Relaxed structures: K2NaAuO

In K2NaAuO, every K atom was replaced by Li, Rb or Cs. Each began in the structure of K2NaAuO, and the atoms and the lattice relaxed within its symmetry.

K2NaAuO (P4/mmm), relaxed in LDA (GPAW):
{"group": "P4/mmm", "cell": {"a": 5.149, "c": 4.368}, "sites": [["Au", "1c", 0.5, 0.5, 0], ["K", "2e", 0, 0.5, 0.5], ["Na", "1a", 0, 0, 0], ["O", "1b", 0, 0, 0.5]]}

K2NaAuO (P4/mmm), relaxed in SOGGA11 (VASP):
{"group": "P4/mmm", "cell": {"a": 5.866, "c": 4.791}, "sites": [["Au", "1c", 0.5, 0.5, 0], ["K", "2e", 0, 0.5, 0.5], ["Na", "1a", 0, 0, 0], ["O", "1b", 0, 0, 0.5]]}

Li2NaAuO (P4/mmm), relaxed in LDA (GPAW):
{"group": "P4/mmm", "cell": {"a": 3.906, "c": 4.49}, "sites": [["Au", "1c", 0.5, 0.5, 0], ["Li", "2e", 0, 0.5, 0.5], ["Na", "1a", 0, 0, 0], ["O", "1b", 0, 0, 0.5]]}

Li2NaAuO (P4/mmm), relaxed in SOGGA11 (VASP):
{"group": "P4/mmm", "cell": {"a": 3.969, "c": 4.669}, "sites": [["Au", "1c", 0.5, 0.5, 0], ["Li", "2e", 0, 0.5, 0.5], ["Na", "1a", 0, 0, 0], ["O", "1b", 0, 0, 0.5]]}

Rb2NaAuO (P4/mmm), relaxed in LDA (GPAW):
{"group": "P4/mmm", "cell": {"a": 5.478, "c": 4.336}, "sites": [["Au", "1c", 0.5, 0.5, 0], ["Na", "1a", 0, 0, 0], ["O", "1b", 0, 0, 0.5], ["Rb", "2e", 0, 0.5, 0.5]]}

Rb2NaAuO (P4/mmm), relaxed in SOGGA11 (VASP):
{"group": "P4/mmm", "cell": {"a": 6.457, "c": 4.766}, "sites": [["Au", "1c", 0.5, 0.5, 0], ["Na", "1a", 0, 0, 0], ["O", "1b", 0, 0, 0.5], ["Rb", "2e", 0, 0.5, 0.5]]}

Cs2NaAuO (P4/mmm), relaxed in LDA (GPAW):
{"group": "P4/mmm", "cell": {"a": 5.796, "c": 4.306}, "sites": [["Au", "1c", 0.5, 0.5, 0], ["Cs", "2e", 0, 0.5, 0.5], ["Na", "1a", 0, 0, 0], ["O", "1b", 0, 0, 0.5]]}

Rb2NaAuO (P4/mmm), held on the lattice of K2NaAuO, relaxed in LDA (GPAW):
{"group": "P4/mmm", "cell": {"a": 5.149, "c": 4.368}, "sites": [["Au", "1c", 0.5, 0.5, 0], ["Na", "1a", 0, 0, 0], ["O", "1b", 0, 0, 0.5], ["Rb", "2e", 0, 0.5, 0.5]]}

Rb2NaAuO (P4/mmm), held on the lattice of K2NaAuO, relaxed in SOGGA11 (VASP):
{"group": "P4/mmm", "cell": {"a": 5.864, "c": 4.791}, "sites": [["Au", "1c", 0.5, 0.5, 0], ["Na", "1a", 0, 0, 0], ["O", "1b", 0, 0, 0.5], ["Rb", "2e", 0, 0.5, 0.5]]}
